Relaxed structures from a DFT study of As on O's site in HfSiO4 (I41/amd)

They can include metastable forms and reference structures, such as a clean host or a free molecule. Learned potentials proposed many of the starting structures, and made any amorphous part.

A periodic cell (AsHf42O167Si42, charge +3), relaxed in r2SCAN:
252
Lattice="-13.1625 0 5.9708 -6.5812 -13.1625 0 3.2906 3.2906 14.927" pbc="T T T"
O -4.51 -8.236 0.329
Si -3.284 -4.99 0.737
O -6.516 -10.316 1.129
As -1.026 0.118 1.522
O -9.439 -12.811 1.695
O -3.287 -6.189 1.827
O -3.298 -3.779 1.845
Si -6.578 -4.913 2.248
Hf -3.411 -1.803 2.255
Si -6.681 -11.169 2.469
O -7.789 -8.257 2.68
O -5.369 -8.22 2.657
O -5.384 -1.637 2.656
O -1.268 -1.352 2.73
O -11.894 -11.562 3.3
O -7.797 -4.912 3.32
O -5.358 -4.919 3.321
O -5.396 -11.447 3.366
O -7.857 -11.107 3.56
Hf -9.865 -4.921 3.725
Si -6.609 -1.634 3.738
Si -6.567 -8.186 3.763
Hf -3.297 -4.984 3.757
Hf -9.912 -11.422 3.907
O -9.862 -6.984 4.147
O -3.294 -7.026 4.148
O -9.849 -2.853 4.124
O -3.271 -2.838 4.127
O -3.336 -0.39 4.111
O -9.94 -9.394 4.186
O -13.145 -9.486 4.803
O -13.166 -7.065 4.801
O -6.587 -6.96 4.816
O -6.583 -2.849 4.809
O -6.587 -0.418 4.81
O 0.043 -0.349 4.822
O -6.505 -9.374 4.883
Hf -13.164 -5.054 5.176
Hf -6.588 -4.913 5.235
Si -9.811 -1.639 5.197
Si -3.286 -1.601 5.211
Hf -13.192 -11.533 5.252
Si -9.881 -8.172 5.255
Hf -6.572 -11.448 5.353
O -17.71 -11.581 5.65
O -15.263 -11.524 5.633
O -11.105 -4.933 5.636
O -8.666 -4.914 5.639
O -4.502 -4.922 5.632
O -2.074 -4.924 5.625
O -11.109 -11.486 5.688
O -8.686 -11.529 5.731
O -15.237 -8.26 6.301
O -11.095 -8.194 6.329
O -8.655 -8.208 6.315
O -4.497 -8.207 6.321
O -11.047 -1.666 6.26
O -8.63 -1.632 6.307
O -4.499 -1.627 6.292
O -2.064 -1.596 6.28
Hf -13.038 -1.948 6.508
Si -16.474 -11.532 6.719
Hf -13.164 -8.274 6.728
Hf -6.575 -8.186 6.74
Si -9.883 -4.927 6.716
Si -3.285 -4.921 6.713
Hf -6.558 -1.647 6.727
Si -9.905 -11.509 6.795
O -13.182 -10.324 7.14
O -13.169 -6.218 7.122
O -6.582 -6.131 7.135
O -13.185 -3.819 7.129
O -6.577 -3.706 7.132
O -6.59 0.422 7.139
O -6.587 -10.284 7.177
O -0.002 0.445 7.165
O -16.48 -10.317 7.794
O -9.896 -10.284 7.845
O -9.873 -6.137 7.804
O -3.282 -6.137 7.787
O -9.899 -3.703 7.79
O -3.284 -3.701 7.788
O -9.906 0.417 7.797
O -3.333 0.431 7.846
Si -13.172 -11.532 8.229
Hf -16.445 -8.25 8.212
Hf -9.876 -8.212 8.233
Hf -3.283 -8.216 8.188
Si -13.168 -5.033 8.222
Si -6.58 -4.919 8.217
Hf -9.838 -1.645 8.216
Hf -3.289 -1.637 8.222
Si -0.009 1.653 8.253
O -12.014 -1.57 8.522
O -14.383 -8.25 8.63
O -11.95 -8.242 8.634
O -7.799 -8.218 8.631
O -5.361 -8.217 8.628
O -7.797 -1.644 8.634
O -5.364 -1.647 8.623
O -1.213 -1.644 8.616
O -14.397 -11.529 9.294
O -11.961 -11.517 9.309
O -14.389 -4.969 9.284
O -11.95 -4.964 9.286
O -7.798 -4.918 9.292
O -5.363 -4.927 9.293
O -1.226 1.647 9.321
O 1.214 1.649 9.313
Hf -16.446 -11.517 9.719
Hf -9.883 -11.507 9.74
Si -13.166 -8.238 9.711
Si -6.58 -8.225 9.698
Hf -9.866 -4.936 9.704
Hf -3.283 -4.917 9.682
Si 0.002 -1.65 9.7
Si -13.103 -1.561 9.73
Si -6.574 -1.646 9.711
O -16.46 -9.453 10.12
O -9.867 -9.434 10.14
O -9.867 -7.003 10.126
O -3.291 -6.991 10.087
O -9.903 -2.85 10.099
O -3.289 -2.85 10.111
O -9.904 -0.431 10.109
O -3.284 -0.42 10.134
O -13.183 -2.825 10.718
O -13.164 -9.447 10.795
O -6.583 -9.44 10.794
O -13.166 -7.011 10.781
O -6.584 -7.017 10.79
O -6.579 -2.863 10.789
O -6.578 -0.431 10.788
O 0.006 -0.437 10.781
Si -3.29 -8.213 11.136
Si -16.453 -8.238 11.202
Si -9.873 -8.216 11.207
Hf -13.157 -4.939 11.19
Hf -6.572 -4.927 11.192
Si -9.882 -1.645 11.197
Si -3.291 -1.641 11.201
Hf -6.58 1.641 11.206
Hf 0 1.623 11.201
O -17.665 -11.51 11.626
O -15.238 -11.527 11.605
O -11.081 -4.926 11.602
O -8.643 -4.941 11.609
O -4.502 -4.913 11.601
O -2.065 -4.908 11.592
O -4.503 1.652 11.621
O -2.064 1.67 11.63
O 2.075 1.66 11.606
O -15.232 -8.232 12.273
O -11.079 -8.214 12.293
O -8.649 -8.224 12.291
O -4.487 -8.209 12.253
O -8.662 -1.65 12.267
O -2.075 -1.65 12.283
O -11.101 -1.647 12.272
O -4.505 -1.644 12.283
Hf -6.602 -8.253 12.625
Hf -13.161 -8.225 12.683
Si -9.864 -4.937 12.683
Si -3.281 -4.876 12.662
Hf -6.582 -1.653 12.689
Hf -0.006 -1.669 12.678
Hf -13.164 -1.631 12.708
Si -9.861 1.643 12.696
Si -3.286 1.661 12.695
O -13.159 -10.301 13.1
O -6.532 -6.208 13.136
O -13.155 -6.142 13.085
O -13.163 -3.709 13.072
O -6.566 -3.749 13.103
O -6.581 0.423 13.098
O -0.035 0.41 13.084
O -6.516 -10.307 13.15
O -3.267 -6.109 13.733
O -16.446 -10.301 13.768
O -9.865 -10.29 13.78
O -9.854 -6.155 13.766
O -9.862 -3.724 13.764
O -3.288 -3.698 13.78
O -9.869 0.425 13.773
O -3.283 0.445 13.776
Hf -3.201 -8.105 13.99
Hf -9.877 -8.218 14.189
Si -6.559 -4.961 14.186
Si -13.156 -4.924 14.164
Hf -9.869 -1.653 14.178
Hf -3.292 -1.622 14.178
Si -6.586 1.642 14.17
Si 0.007 1.596 14.185
O -7.707 -8.266 14.603
O -14.368 -8.218 14.585
O -11.928 -8.225 14.592
O -7.794 -1.66 14.586
O -1.213 -1.66 14.598
O -11.946 -1.65 14.589
O -5.359 -1.644 14.594
O -5.165 -8.269 14.726
O -14.369 -4.926 15.247
O -11.938 -4.929 15.245
O -7.773 -4.96 15.271
O -5.345 -4.971 15.278
O 1.218 1.41 15.266
O -7.795 1.643 15.252
O -5.368 1.644 15.252
O -1.203 1.659 15.288
Si -6.507 -8.15 15.645
Si -13.152 -8.222 15.66
Hf -9.865 -4.935 15.659
Hf -3.274 -4.874 15.68
Si -6.58 -1.648 15.666
Hf -9.869 1.641 15.653
Hf -3.322 1.651 15.655
O -16.452 -9.441 16.064
O -9.839 -9.445 16.086
O -9.831 -7.02 16.081
O -9.869 -2.872 16.072
O -3.294 -2.847 16.101
O -9.867 -0.431 16.093
O -3.277 -0.412 16.088
O -13.144 -9.437 16.743
O -13.138 -7.011 16.745
O -6.563 -2.868 16.747
O -6.591 -0.433 16.746
O -6.58 -7.058 16.808
O -13.163 -2.865 16.752
Hf -13.157 -4.936 17.149
Hf -6.582 1.643 17.14
Si -9.837 -8.23 17.165
Hf -6.584 -4.909 17.179
Si -9.868 -1.661 17.154
O -11.084 -4.972 17.568
O -8.648 -4.949 17.572
O -8.641 1.677 17.55
O -4.51 1.658 17.566
O -15.22 -8.194 18.188
O -11.054 -8.225 18.245
O -11.083 -1.684 18.241
O -8.651 -1.697 18.235
Hf -13.112 -8.231 18.62
Si -9.869 -4.986 18.643
Si -9.854 1.67 18.614
O -13.18 -6.18 19.074
O -13.154 -3.74 19.067
O -6.553 2.872 19.056
O -9.82 0.372 19.63
O -9.828 2.852 19.745
Si -13.161 -4.957 20.147
O -11.936 -1.675 20.562

A periodic cell (AsHf42O167Si42, charge +2, atomic moments summing to 0.7 μB), relaxed in r2SCAN:
252
Lattice="-13.1625 0 5.9708 -6.5812 -13.1625 0 3.2906 3.2906 14.927" pbc="T T T"
O -4.509 -8.214 0.33
Si -3.289 -4.993 0.735
O -6.52 -10.196 1.141
As -7.427 -12.919 1.426
O -9.296 -12.773 1.632
O -3.285 -6.19 1.826
O -3.312 -3.784 1.838
Si -6.581 -4.901 2.25
Hf -3.327 -1.798 2.238
Si -6.657 -11.103 2.448
O -7.797 -8.227 2.682
O -5.368 -8.192 2.665
O -1.279 -1.792 2.72
O -5.36 -1.625 2.652
O -11.891 -11.575 3.291
O -7.801 -4.906 3.32
O -5.365 -4.927 3.324
O -5.384 -11.393 3.368
O -7.848 -11.097 3.535
Hf -9.869 -4.924 3.728
Si -6.584 -1.638 3.73
Si -6.572 -8.177 3.762
Hf -3.302 -4.973 3.756
Hf -9.894 -11.429 3.88
O -9.868 -6.989 4.147
O -9.861 -2.858 4.135
O -3.337 -2.861 4.144
O -3.281 -0.402 4.076
O -9.938 -9.401 4.182
O -3.29 -7.024 4.151
O -13.144 -9.494 4.801
O -13.165 -7.072 4.804
O -6.594 -6.96 4.825
O -6.576 -2.85 4.809
O -6.588 -0.423 4.809
O -0.025 -0.389 4.759
O -6.514 -9.374 4.875
Hf -13.196 -11.543 5.25
Hf -13.164 -5.053 5.183
Hf -6.588 -4.915 5.237
Si -9.843 -1.644 5.21
Si -3.294 -1.608 5.196
Hf -6.575 -11.476 5.319
Si -9.883 -8.18 5.253
O -15.279 -11.53 5.637
O -11.101 -4.953 5.635
O -8.666 -4.919 5.641
O -4.509 -4.937 5.638
O -2.077 -4.925 5.631
O -17.739 -11.57 5.667
O -11.105 -11.503 5.672
O -8.684 -11.529 5.715
O -15.237 -8.265 6.3
O -11.096 -8.205 6.328
O -8.657 -8.213 6.316
O -4.497 -8.21 6.32
O -11.076 -1.671 6.276
O -8.649 -1.636 6.309
O -4.505 -1.599 6.284
O -2.074 -1.618 6.273
Hf -13.09 -1.981 6.595
Si -16.495 -11.532 6.721
Hf -13.166 -8.288 6.726
Hf -6.575 -8.199 6.736
Si -9.883 -4.937 6.719
Si -3.291 -4.927 6.715
Hf -6.571 -1.65 6.72
Si -9.903 -11.513 6.78
O -13.179 -10.336 7.137
O -13.175 -6.253 7.136
O -6.586 -6.139 7.139
O -13.167 -3.881 7.116
O -6.58 -3.711 7.132
O -6.598 0.415 7.137
O -0.001 0.431 7.14
O -6.584 -10.299 7.158
O -16.481 -10.313 7.794
O -9.896 -10.29 7.835
O -9.874 -6.148 7.805
O -3.284 -6.142 7.79
O -9.9 -3.716 7.794
O -3.295 -3.705 7.787
O -9.921 0.419 7.804
O -3.325 0.43 7.836
Si -13.172 -11.541 8.229
Hf -16.451 -8.247 8.215
Hf -9.874 -8.219 8.233
Hf -3.281 -8.223 8.189
Si -13.171 -5.067 8.234
Si -6.584 -4.925 8.216
Hf -9.864 -1.652 8.218
Hf -3.293 -1.639 8.21
Si -0.004 1.639 8.234
O -14.384 -8.266 8.633
O -11.948 -8.259 8.639
O -7.796 -8.229 8.63
O -5.359 -8.226 8.628
O -11.995 -1.653 8.561
O -7.804 -1.648 8.63
O -5.369 -1.648 8.617
O -1.219 -1.647 8.61
O -14.395 -11.532 9.294
O -11.958 -11.526 9.306
O -14.39 -4.981 9.295
O -11.952 -4.987 9.295
O -7.803 -4.922 9.291
O -5.367 -4.93 9.291
O -1.221 1.638 9.305
O 1.217 1.638 9.301
Hf -16.447 -11.519 9.718
Si -13.166 -8.25 9.713
Si -6.577 -8.231 9.701
Hf -9.872 -4.939 9.707
Hf -3.289 -4.921 9.684
Si -13.163 -1.657 9.706
Si -0.003 -1.653 9.694
Si -6.581 -1.647 9.704
Hf -3.297 1.651 9.731
O -16.457 -9.453 10.124
O -9.861 -9.439 10.139
O -9.862 -7.009 10.127
O -3.275 -6.998 10.085
O -9.896 -2.858 10.108
O -3.295 -2.851 10.108
O -9.901 -0.433 10.108
O -3.287 -0.421 10.126
O -13.164 -9.459 10.797
O -6.578 -9.444 10.792
O -13.166 -7.026 10.785
O -6.582 -7.015 10.784
O -13.121 -2.859 10.793
O -6.581 -2.861 10.785
O -6.582 -0.432 10.783
O 0.003 -0.439 10.776
Si -3.274 -8.223 11.135
Si -16.451 -8.236 11.203
Si -9.865 -8.222 11.211
Hf -13.159 -4.949 11.206
Hf -6.583 -4.928 11.192
Si -9.884 -1.646 11.196
Si -3.294 -1.641 11.195
Hf -6.579 1.637 11.208
Hf 0.007 1.629 11.195
O -17.666 -11.531 11.624
O -15.237 -11.53 11.608
O -11.086 -4.943 11.61
O -8.654 -4.933 11.604
O -4.508 -4.914 11.598
O -2.07 -4.903 11.589
O -4.5 1.647 11.62
O 2.081 1.637 11.605
O -2.062 1.669 11.621
O -4.486 -8.217 12.222
O -15.231 -8.235 12.276
O -11.079 -8.222 12.29
O -8.647 -8.224 12.299
O -11.098 -1.633 12.276
O -8.663 -1.649 12.268
O -4.507 -1.634 12.279
O -2.077 -1.647 12.275
Hf -6.585 -8.228 12.646
Hf -13.158 -8.233 12.687
Si -9.867 -4.941 12.686
Si -3.285 -4.881 12.66
Hf -13.166 -1.651 12.688
Hf -0.007 -1.666 12.673
Hf -6.585 -1.647 12.685
Si -9.863 1.636 12.696
Si -3.28 1.66 12.693
O -13.155 -10.305 13.105
O -6.512 -10.3 13.139
O -13.159 -6.154 13.094
O -6.596 -6.157 13.096
O -13.167 -3.721 13.098
O -6.571 -3.722 13.104
O -6.579 0.424 13.1
O -0.042 0.414 13.076
O -3.266 -6.105 13.728
O -16.449 -10.306 13.764
O -9.862 -10.292 13.779
O -9.855 -6.156 13.771
O -9.868 -3.726 13.765
O -3.293 -3.687 13.765
O -9.863 0.422 13.777
O -3.269 0.446 13.775
Hf -3.262 -8.125 14.011
Hf -9.874 -8.224 14.194
Si -13.16 -4.939 14.177
Si -6.575 -4.939 14.179
Hf -9.874 -1.654 14.178
Hf -3.293 -1.614 14.175
Si -6.578 1.64 14.178
Si 0.014 1.607 14.174
O -5.316 -8.054 14.519
O -7.763 -8.293 14.642
O -14.367 -8.227 14.588
O -11.932 -8.227 14.595
O -11.949 -1.654 14.587
O -7.797 -1.655 14.588
O -1.215 -1.664 14.59
O -5.36 -1.634 14.595
O 1.236 1.418 15.233
O -7.782 -4.951 15.27
O -5.357 -4.952 15.266
O -14.375 -4.939 15.255
O -11.942 -4.943 15.255
O -7.79 1.64 15.258
O -5.359 1.64 15.258
O -1.182 1.68 15.287
Si -6.505 -8.134 15.618
Si -13.153 -8.228 15.666
Hf -9.87 -4.942 15.664
Hf -3.279 -4.846 15.661
Si -6.581 -1.645 15.667
Hf -9.865 1.633 15.662
Hf -3.299 1.658 15.666
O -16.436 -9.449 16.059
O -9.869 -9.446 16.091
O -9.847 -7.018 16.091
O -9.873 -2.878 16.074
O -3.299 -2.825 16.094
O -9.868 -0.441 16.091
O -3.272 -0.401 16.091
O -13.145 -9.442 16.75
O -13.167 -2.869 16.747
O -6.568 -2.865 16.747
O -6.587 -7.054 16.802
O -13.146 -7.017 16.752
O -6.59 -0.433 16.751
Si -9.845 -8.233 17.17
Hf -13.161 -4.94 17.155
Hf -6.584 -4.91 17.175
Si -9.871 -1.667 17.155
Hf -6.577 1.64 17.151
O -11.087 -4.973 17.574
O -8.65 -4.952 17.573
O -4.502 1.65 17.573
O -8.642 1.652 17.559
O -15.222 -8.209 18.202
O -11.086 -1.687 18.24
O -8.654 -1.7 18.236
O -11.059 -8.227 18.256
Hf -13.133 -8.236 18.634
Si -9.869 -4.99 18.645
Si -9.855 1.648 18.634
O -13.186 -6.178 19.078
O -13.154 -3.74 19.064
O -6.57 2.866 19.065
O -9.826 0.36 19.66
O -9.844 2.849 19.733
Si -13.163 -4.953 20.148
O -11.94 -1.681 20.559

A periodic cell (AsHf42O167Si42, charge +5), relaxed in r2SCAN:
252
Lattice="-13.1625 0 5.9708 -6.5812 -13.1625 0 3.2906 3.2906 14.927" pbc="T T T"
O -4.506 -8.23 0.315
Si -3.282 -4.993 0.734
O -6.486 -10.252 1.237
O -9.664 -12.783 1.732
As -1.274 0.218 1.676
O -3.286 -6.189 1.827
O -3.278 -3.772 1.831
Si -6.578 -4.909 2.236
Hf -3.472 -1.83 2.292
O -7.823 -8.075 2.574
O -5.37 -8.137 2.604
O -5.416 -1.644 2.663
O -1.301 -1.353 2.749
Si -6.453 -10.708 2.757
O -7.828 -11.693 3.019
O -11.941 -11.566 3.306
O -7.785 -4.965 3.326
O -5.366 -4.96 3.325
Si -6.614 -8.122 3.631
Hf -9.872 -4.926 3.727
Si -6.639 -1.642 3.747
Hf -9.993 -11.455 3.837
Hf -3.291 -5.015 3.759
O -6.674 -9.742 4.128
O -3.316 -7.055 4.149
O -9.869 -7.003 4.144
O -9.844 -2.86 4.139
O -3.299 -2.87 4.142
O -3.351 -0.418 4.115
O -9.82 -9.431 4.152
O -13.147 -9.488 4.798
O -13.165 -7.065 4.802
O -6.593 -2.871 4.802
O -6.594 -0.429 4.818
O -6.589 -7.153 4.89
O 0.053 -0.449 4.867
Si -9.842 -8.208 5.235
Hf -13.16 -5.047 5.179
Hf -6.589 -4.916 5.224
Si -9.802 -1.645 5.208
Si -3.287 -1.629 5.221
Hf -13.207 -11.535 5.256
Hf -6.474 -11.665 5.408
O -15.271 -11.516 5.634
O -8.62 -11.53 5.578
O -4.518 -4.96 5.633
O -2.087 -4.955 5.624
O -11.099 -4.932 5.639
O -8.655 -4.945 5.636
O -17.729 -11.583 5.682
O -11.068 -11.488 5.651
O -15.233 -8.266 6.298
O -8.604 -8.259 6.291
O -4.571 -8.301 6.289
O -11.064 -8.237 6.305
O -11.033 -1.673 6.285
O -8.619 -1.651 6.314
O -4.495 -1.641 6.3
O -2.051 -1.628 6.275
Hf -12.994 -1.923 6.583
Si -16.475 -11.548 6.728
Si -9.819 -11.514 6.718
Hf -13.154 -8.274 6.708
Si -9.875 -4.945 6.715
Si -3.298 -4.945 6.715
Hf -6.552 -1.641 6.729
Hf -6.587 -8.124 6.856
O -13.164 -10.326 7.124
O -6.567 -10.29 7.072
O -13.156 -6.213 7.109
O -6.585 -6.114 7.149
O -13.199 -3.795 7.149
O -6.575 -3.705 7.116
O -6.571 0.425 7.127
O 0.03 0.436 7.191
O -16.499 -10.333 7.806
O -9.818 -10.298 7.785
O -9.86 -6.166 7.788
O -3.312 -6.165 7.786
O -9.888 -3.723 7.792
O -3.287 -3.719 7.783
O -9.848 0.393 7.796
O -3.241 0.427 7.778
Si -13.136 -11.53 8.216
Si -6.562 -11.464 8.242
Hf -16.431 -8.252 8.191
Hf -9.894 -8.233 8.219
Hf -3.278 -8.231 8.209
Si -13.169 -5.039 8.22
Si -6.584 -4.888 8.226
Hf -9.811 -1.666 8.229
Hf -3.282 -1.646 8.214
O -12.024 -1.613 8.54
O -14.386 -8.262 8.618
O -11.955 -8.257 8.614
O -7.799 -8.212 8.647
O -5.374 -8.21 8.649
O -1.202 -1.652 8.62
O -7.78 -1.648 8.633
O -5.352 -1.636 8.621
O -18.5 -11.677 9.312
O -14.357 -11.531 9.287
O -11.917 -11.521 9.282
O -14.394 -4.999 9.279
O -11.951 -4.982 9.28
O -7.804 -4.909 9.293
O -5.369 -4.912 9.295
O -1.198 1.693 9.299
O 1.234 1.698 9.308
Hf -16.383 -11.554 9.711
Si -13.17 -8.257 9.698
Si -6.588 -8.216 9.729
Hf -9.874 -4.952 9.703
Hf -3.292 -4.921 9.687
Si -13.12 -1.631 9.734
Si -6.558 -1.637 9.712
Si 0.007 -1.641 9.716
Hf -3.273 1.647 9.704
O -16.507 -9.483 10.107
O -9.883 -9.445 10.109
O -9.893 -7.017 10.11
O -3.313 -6.996 10.109
O -9.901 -2.865 10.102
O -3.284 -2.85 10.111
O -9.888 -0.451 10.118
O -3.269 -0.418 10.105
O -13.209 -2.891 10.712
O -13.169 -9.463 10.784
O -6.586 -9.431 10.807
O -13.177 -7.036 10.774
O -6.594 -7.001 10.798
O -6.571 -2.853 10.787
O -6.568 -0.423 10.786
O 0.015 -0.415 10.788
Si -16.495 -8.274 11.198
Si -9.903 -8.231 11.188
Si -3.318 -8.21 11.173
Hf -13.164 -4.982 11.188
Hf -6.586 -4.908 11.193
Si -9.879 -1.667 11.206
Si -3.282 -1.631 11.19
Hf -6.547 1.637 11.207
Hf 0.017 1.638 11.218
O -15.215 -11.531 11.603
O -11.095 -4.938 11.6
O -8.658 -4.946 11.606
O -4.515 -4.923 11.601
O -2.073 -4.919 11.594
O -4.481 1.653 11.608
O -2.039 1.661 11.624
O 2.08 1.694 11.65
O -17.636 -11.525 11.651
O -15.276 -8.252 12.273
O -11.106 -8.234 12.28
O -8.677 -8.229 12.264
O -4.509 -8.211 12.306
O -11.105 -1.668 12.276
O -8.66 -1.659 12.275
O -4.497 -1.625 12.273
O -2.067 -1.619 12.275
Hf -6.645 -8.224 12.616
Hf -13.187 -8.243 12.676
Si -9.878 -4.939 12.681
Si -3.291 -4.885 12.654
Hf -13.159 -1.711 12.745
Hf 0.002 -1.656 12.692
Hf -6.578 -1.642 12.688
Si -9.816 1.637 12.717
Si -3.268 1.666 12.685
O -13.167 -10.304 13.102
O -13.172 -6.17 13.087
O -6.56 -6.195 13.13
O -13.171 -3.744 13.078
O -6.583 -3.734 13.091
O -6.576 0.429 13.102
O 0.053 0.445 13.139
O -6.536 -10.261 13.166
O -16.424 -10.306 13.785
O -9.852 -10.286 13.773
O -9.876 -6.158 13.762
O -3.284 -6.103 13.754
O -9.877 -3.727 13.765
O -3.291 -3.685 13.751
O -9.854 0.42 13.784
O -3.277 0.459 13.777
Hf -3.217 -8.101 14.047
Hf -9.916 -8.215 14.172
Si -13.17 -4.958 14.172
Si -6.586 -4.943 14.171
Hf -9.86 -1.656 14.186
Hf -3.29 -1.598 14.162
Si -6.589 1.644 14.179
Si 0.033 1.66 14.211
O -14.388 -8.226 14.588
O -11.954 -8.235 14.593
O -7.756 -8.221 14.565
O -11.944 -1.657 14.6
O -7.794 -1.639 14.587
O -5.358 -1.632 14.591
O -1.207 -1.648 14.591
O -5.19 -8.242 14.843
O -5.366 -4.965 15.246
O -14.385 -4.941 15.249
O -11.953 -4.941 15.249
O -7.796 -4.941 15.26
O -7.796 1.644 15.271
O -1.183 1.634 15.302
O -5.37 1.656 15.255
O 1.274 1.668 15.331
Si -6.601 -8.096 15.638
Hf -3.285 -4.818 15.608
Hf -3.334 1.66 15.649
Si -13.173 -8.225 15.667
Hf -9.887 -4.933 15.657
Si -6.58 -1.624 15.664
Hf -9.856 1.646 15.685
O -16.469 -9.434 16.09
O -9.849 -9.444 16.082
O -9.859 -7.017 16.081
O -9.867 -2.865 16.078
O -3.278 -2.809 16.052
O -9.873 -0.419 16.109
O -3.281 -0.391 16.102
O -13.163 -7.013 16.75
O -6.591 -2.844 16.743
O -13.17 -9.435 16.756
O -6.657 -7.025 16.815
O -13.165 -2.854 16.764
O -6.581 -0.42 16.757
Hf -6.62 -4.87 17.146
Si -9.884 -8.23 17.156
Hf -13.165 -4.933 17.152
Si -9.87 -1.654 17.162
Hf -6.59 1.65 17.157
O -11.093 -4.966 17.567
O -8.656 -4.953 17.577
O -8.648 1.702 17.603
O -4.533 1.665 17.574
O -15.253 -8.197 18.233
O -11.083 -8.231 18.248
O -8.654 -1.682 18.247
O -11.08 -1.671 18.253
Hf -13.137 -8.229 18.628
Si -9.88 -4.984 18.642
Si -9.858 1.697 18.675
O -13.184 -6.176 19.068
O -13.148 -3.73 19.067
O -6.56 2.873 19.079
O -9.824 0.402 19.699
O -9.843 2.866 19.85
Si -13.157 -4.953 20.139
O -11.928 -1.672 20.57
